Crystal record: PtAsS (Pmn21)

PtAsS was built from NiAsS (Pmn21) by replacing Ni by Pt.

Method
The DFT code relaxed the cell in r2SCAN, with the DFT code's soft PAW datasets, plane waves to 500 eV, Gaussian smearing of 0.1 eV. A copy was also relaxed with PBEsol.

Computing times, on virtual CPUs of a shared AMD EPYC server
Method | k-points | One run
r2SCAN | 11×8×7 | 2 min on 1 CPU
PBEsol | 11×8×7 | 57 s on 1 CPU
r2SCAN+rVV10 | 11×8×7 | 69 s on 1 CPU
HSE06 | 9×7×6 | 3.6 min on 6 CPUs
HSE03+SOC | 9×7×6 | 3.8 min on 16 CPUs
One run is the wall time to compute the 6-atom cell from scratch, at fixed geometry with those k-points, plus any analysis of its bands, orbitals and charges, which differs between methods.

The formation energy's elemental references include the S8 molecule. The plasma energy is the unscreened one, from the bands' slopes on the Fermi surface, which was sampled on a fine grid of its own, and not on the k-mesh. It is not the plasmon's energy, which is shifted by transitions between bands. Among metals that have been measured, Drude fits to optical data mostly come within 10% of such values for simple and noble metals. They are up to about 40% lower for transition metals and their compounds, and lower still for strongly correlated ones. The mean over directions is a root mean square. Spin-orbit coupling can matter with Pt: in tests on metals with 5d elements, it lowered the plasma energy by 5% typically and 17% at most. The resistivity is only the part that phonons cause in a perfect, ordered crystal, by the Boltzmann equation with harmonic phonons and no thermal expansion. In tests, half of 74 compounds measured 1.1 to 2 times r2SCAN's value, or 1.2 to 2.1 times PBEsol's, in part from their defects. A quarter measured more, carbides often several times as much, and a few about a third less than was computed. Spin-orbit coupling is left out, and can matter with Pt: in tests with Ta, W, Re, Ir and Pt, leaving it out put the resistivity 4 to 36% low. The mean over directions is the inverse of the mean conductivity, and is near a polycrystal's value.

Structure
The crystal is orthorhombic (Pmn21). Its primitive cell in fractional coordinates:
a, b, c = 3.866, 4.868, 5.902 Å; α, β, γ = 90°, 90°, 90°
S 0 0.0629 0.6167
S 0.5 0.9371 0.1167
Pt 0 0.2573 0.0013
Pt 0.5 0.7427 0.5013
As 0 0.4517 0.3865
As 0.5 0.5483 0.8865

Properties
Property | r2SCAN | PBEsol
Formation energy (eV/atom) | −0.439 | −0.418
Volume per atom (Å³) | 18.52 | 18.11
Resistivity from phonons at 300 K (mean over directions), in μΩ cm | n/a | 47.9
Drude plasma energy (mean over directions), in eV | 4.04 | 4.24

It has no band gap in r2SCAN. It has none in HSE06 or HSE03+SOC either.

Experiment
A sample of this composition has been made, with a cell that fits P213 (quoted by Garcia i Sobany, 2009).

Stability
At 0 K, r2SCAN finds an imaginary vibration in a supercell of 144 atoms, which may only come from too few k-points, though PBEsol finds no imaginary vibration in a supercell of 144 atoms.